Relaxed structures: PtS

In PtS, every Pt atom was replaced by Ni or Pd. Each began in the structure of PtS, and the atoms and the lattice relaxed within its symmetry.

PtS (P42/mmc), relaxed in PBE (CP2K):
{"group": "P4_2/mmc", "cell": {"a": 3.529, "c": 6.151}, "sites": [["Pt", "2c", 0, 0.5, 0], ["S", "2e", 0, 0, 0.25]]}

NiS (P42/mmc), relaxed in LDA (GPAW):
{"group": "P4_2/mmc", "cell": {"a": 3.239, "c": 5.647}, "sites": [["Ni", "2c", 0, 0.5, 0], ["S", "2e", 0, 0, 0.25]]}

PdS (P42/mmc), relaxed in PBE (CP2K):
{"group": "P4_2/mmc", "cell": {"a": 3.549, "c": 6.198}, "sites": [["Pd", "2c", 0, 0.5, 0], ["S", "2e", 0, 0, 0.25]]}

NiS (P42/mmc), held on the lattice of PtS, spin-polarized, relaxed in PBEsol (VASP):
{"group": "P4_2/mmc", "cell": {"a": 3.474, "c": 6.068}, "sites": [["Ni", "2c", 0, 0.5, 0], ["S", "2e", 0, 0, 0.25]]}

NiS (P42/mmc), held on the lattice of PtS, spin-polarized, relaxed in LDA (GPAW):
{"group": "P4_2/mmc", "cell": {"a": 3.44, "c": 6.043}, "sites": [["Ni", "2c", 0, 0.5, 0], ["S", "2e", 0, 0, 0.25]]}
